Relaxed structures: La2PdCu3

One point defect at a time was put into La2PdCu3: Pd vacancy; La vacancy (next to 8 Cu and 4 Pd); Pd-on-La antisite (next to 8 Cu and 4 Pd). The perfect cell has 36 atoms. Its lattice was held, and the atoms relaxed.

La2PdCu3 (Fmmm), relaxed in r2SCAN:
{"group": "Fmmm", "cell": {"a": 7.742, "b": 8.683, "c": 15.062}, "sites": [["Cu", "8i", 0, 0, 0.3374], ["Cu", "16m", 0, 0.2436, 0.4187], ["La", "8f", 0.25, 0.25, 0.25], ["La", "8g", 0.2485, 0, 0], ["Pd", "8i", 0, 0, 0.1669]]}

La2PdCu3 (Fmmm), relaxed in PBEsol:
{"group": "Fmmm", "cell": {"a": 7.545, "b": 8.63, "c": 14.948}, "sites": [["Cu", "8i", 0, 0, 0.3372], ["Cu", "16m", 0, 0.2437, 0.4186], ["La", "8f", 0.25, 0.25, 0.25], ["La", "8g", 0.2485, 0, 0], ["Pd", "8i", 0, 0, 0.1667]]}

A neutral Pd vacancy in La2PdCu3 (Fmmm), 36-atom cell, relaxed in r2SCAN:
{"group": "Fmm2", "cell": {"a": 8.683, "b": 23.227, "c": 15.062}, "sites": [["Cu", "4a", 0, 0, 0.6688], ["Cu", "4a", 0, 0, 0.9965], ["Cu", "8c", 0, 0.1658, 0.496], ["Cu", "8c", 0, 0.1659, 0.1712], ["Cu", "8d", 0.2451, 0, 0.7511], ["Cu", "8d", 0.2456, 0, 0.915], ["Cu", "16e", 0.2434, 0.1659, 0.2521], ["Cu", "16e", 0.2435, 0.1659, 0.4148], ["La", "8b", 0.25, 0.25, 0.084], ["La", "8c", 0, 0.0827, 0.333], ["La", "8c", 0, 0.0838, 0.8329], ["La", "8c", 0, 0.2494, 0.8337], ["La", "16e", 0.249, 0.0832, 0.0832], ["Pd", "4a", 0, 0, 0.1661], ["Pd", "8c", 0, 0.166, 0.6663], ["Pd", "8c", 0, 0.166, 0.001]]}

A neutral Pd vacancy in La2PdCu3 (Fmmm), 36-atom cell, relaxed in PBEsol:
{"group": "Fmm2", "cell": {"a": 8.63, "b": 22.635, "c": 14.948}, "sites": [["Cu", "4a", 0, 0, 0.6704], ["Cu", "4a", 0, 0, 0.9998], ["Cu", "8c", 0, 0.1658, 0.4956], ["Cu", "8c", 0, 0.1665, 0.1707], ["Cu", "8d", 0.2445, 0, 0.9152], ["Cu", "8d", 0.2486, 0, 0.7505], ["Cu", "16e", 0.2436, 0.1657, 0.4147], ["Cu", "16e", 0.2438, 0.1659, 0.2519], ["La", "8b", 0.25, 0.25, 0.0828], ["La", "8c", 0, 0.0828, 0.3336], ["La", "8c", 0, 0.0835, 0.8337], ["La", "8c", 0, 0.2493, 0.8332], ["La", "16e", 0.2488, 0.0833, 0.5834], ["Pd", "4a", 0, 0, 0.5002], ["Pd", "8c", 0, 0.1658, 0.0002], ["Pd", "8c", 0, 0.1658, 0.666]]}

A neutral La vacancy (next to 8 Cu and 4 Pd) in La2PdCu3 (Fmmm), 36-atom cell, relaxed in r2SCAN:
{"group": "F222", "cell": {"a": 8.683, "b": 15.062, "c": 23.227}, "sites": [["Cu", "8f", 0, 0.1629, 0.5], ["Cu", "16k", 0.0023, 0.1642, 0.8313], ["Cu", "16k", 0.2412, 0.0808, 0.1683], ["Cu", "16k", 0.244, 0.0814, 0.5006], ["Cu", "16k", 0.2447, 0.0826, 0.8324], ["La", "4c", 0.25, 0.25, 0.25], ["La", "8g", 0, 0, 0.0837], ["La", "8g", 0, 0, 0.251], ["La", "8g", 0, 0, 0.4157], ["La", "8h", 0.25, 0.25, 0.0835], ["La", "8h", 0.25, 0.25, 0.5862], ["Pd", "8f", 0, 0.1671, 0], ["Pd", "16k", 0.0035, 0.1656, 0.3341]]}

A neutral La vacancy (next to 8 Cu and 4 Pd) in La2PdCu3 (Fmmm), 36-atom cell, relaxed in PBEsol:
{"group": "F222", "cell": {"a": 8.63, "b": 14.948, "c": 22.635}, "sites": [["Cu", "8f", 0, 0.1631, 0.5], ["Cu", "16k", 0.0025, 0.1646, 0.8304], ["Cu", "16k", 0.2407, 0.0807, 0.168], ["Cu", "16k", 0.2441, 0.0815, 0.5007], ["Cu", "16k", 0.245, 0.0829, 0.8316], ["La", "4c", 0.25, 0.25, 0.25], ["La", "8g", 0, 0, 0.0837], ["La", "8g", 0, 0, 0.2511], ["La", "8g", 0, 0, 0.4155], ["La", "8h", 0.25, 0.25, 0.0836], ["La", "8h", 0.25, 0.25, 0.5865], ["Pd", "8f", 0, 0.1668, 0], ["Pd", "16k", 0.0039, 0.1652, 0.3336]]}

A neutral Pd-on-La antisite (next to 8 Cu and 4 Pd) in La2PdCu3 (Fmmm), 36-atom cell, relaxed in r2SCAN:
36
Lattice="0 8.6832 0 0 4.3416 7.5308 11.6134 4.3416 0" pbc="T T T"
La 1.991 4.222 0.112
La 9.717 8.731 0.052
La 1.917 8.806 0.192
Cu 3.809 6.576 1.102
Cu 0.076 6.415 1.214
Cu 7.812 6.457 1.217
Cu 4.03 10.787 1.199
Cu 7.657 10.901 1.226
Cu 0.034 2.238 1.348
Cu 7.783 4.336 2.441
Cu 3.975 8.678 2.442
Pd 3.837 4.358 2.456
Pd 7.714 8.68 2.506
Pd 11.594 12.995 2.533
Cu 0.234 4.313 2.568
La 5.805 6.45 3.691
La 1.949 6.651 3.753
Pd 1.404 10.866 3.789
La 5.668 10.885 3.804
La 9.721 10.86 3.776
La 9.824 6.577 3.858
Cu 3.217 4.204 4.927
Pd 3.843 8.62 5.012
Pd 7.778 13.027 5.007
Pd 0.277 4.443 5.106
Cu 7.738 8.688 5.065
Cu 0.204 8.783 5.087
Cu 3.224 10.833 6.14
Cu 3.862 6.323 6.231
Cu 7.745 6.564 6.301
Cu 7.784 10.802 6.299
Cu 0.485 10.853 6.28
Cu 11.597 10.993 6.366
La 5.769 8.681 7.446
La 5.789 12.957 7.44
La 9.758 8.675 7.527

A neutral Pd-on-La antisite (next to 8 Cu and 4 Pd) in La2PdCu3 (Fmmm), 36-atom cell, relaxed in PBEsol:
36
Lattice="0 8.6305 0 0 4.3152 7.4741 11.3177 4.3152 0" pbc="T T T"
La 9.455 8.711 0.044
La 1.857 8.801 0.23
Cu 0.168 6.33 1.214
Cu 7.689 6.425 1.217
Cu 3.626 6.515 1.159
Cu 3.924 10.738 1.193
Cu 7.382 10.845 1.222
Cu 11.272 6.546 1.29
Cu 3.868 8.655 2.445
Cu 7.677 12.947 2.427
Pd 3.422 4.266 2.451
Pd 7.443 8.632 2.482
Pd 11.204 12.909 2.479
Cu 0.564 4.197 2.555
La 5.635 6.382 3.652
La 9.457 10.732 3.708
La 9.611 6.601 3.816
La 1.889 6.711 3.754
Pd 1.702 10.683 3.794
La 5.462 10.896 3.804
Cu 3.118 4.233 4.949
Pd 3.806 8.608 4.996
Cu 7.432 8.641 5.02
Cu 0.083 8.735 5.02
Pd 7.618 12.953 4.97
Pd 0.328 4.393 5.054
Cu 3.19 10.808 6.143
Cu 3.834 6.3 6.183
Cu 7.477 6.525 6.244
Cu 7.625 10.738 6.249
Cu 0.515 10.781 6.21
Cu 11.212 10.904 6.269
La 1.931 8.483 7.442
La 9.505 8.554 7.419
La 5.626 12.839 7.397
La 5.608 8.68 7.46
